Tetragonal TiNb3CN3 from first principles

The starting structure is that of NbN (Fm-3m), with 1/4 of the N replaced by C and 1/4 of the Nb replaced by Ti in one ordered arrangement.

Structure relaxed by r2SCAN in the program VASP. Relaxed separately: PBEsol (VASP) and the machine-learned potential PET-OMat-S.

Computing times, on virtual CPUs of a shared Intel Xeon server
Method | k-points | One run
r2SCAN (VASP) | 9×9×9 | 3.6 min on 2 CPUs
PBEsol (VASP) | 9×9×9 | 2.7 min on 1 CPU
LAK (VASP) | 9×9×9 | 5.3 min on 1 CPU
PET-OMat-S | n/a | under 1 s on 1 CPU
One run is the wall time to compute the 8-atom cell from scratch, at fixed geometry with those k-points, plus any analysis of its bands, orbitals and charges, which differs between methods.

A machine-learned potential finds that this structure, once disturbed, distorts and gains at least 19 meV per atom. The formation energy's elemental references include diamond-cubic C. The density of states is a broadened average over interpolated bands, and can be 20% or more from the value at the Fermi level itself. A review of the runs doubts the density of states, as the k-mesh, or the interpolation on it, may be too coarse.

The crystal is tetragonal (P4/mmm). Its primitive cell in extended XYZ format, in Å:
8
Lattice="-4.3919 0 0 0 -4.3919 0 0 0 4.394" pbc="T T T"
C 0 0 0
N 0 -2.196 2.197
N -2.196 -2.196 0
N -2.196 0 2.197
Ti 0 0 2.197
Nb -2.196 -2.196 2.197
Nb -2.196 0 0
Nb 0 -2.196 0

Property | r2SCAN | PBEsol | PET-OMat-S
Formation energy (eV/atom) | −1.221 | −1.230 | −0.996
Volume per atom (Å³) | 10.59 | 10.36 | 10.83
Bulk modulus (GPa) | n/a | n/a | 280
Density of states at E_F (states/eV per atom) | 0.49 | 0.49 | n/a

It has no band gap in r2SCAN, and the states at the Fermi level are mainly Nb d and Ti d. With 12×12×12 k-points in place of 9×9×9, r2SCAN gives a density of states at E_F of 0.42 states/eV per atom.

At 0 K, PET-OMat-S finds it unstable, with imaginary vibration at the zone centre (down to 195i cm⁻¹).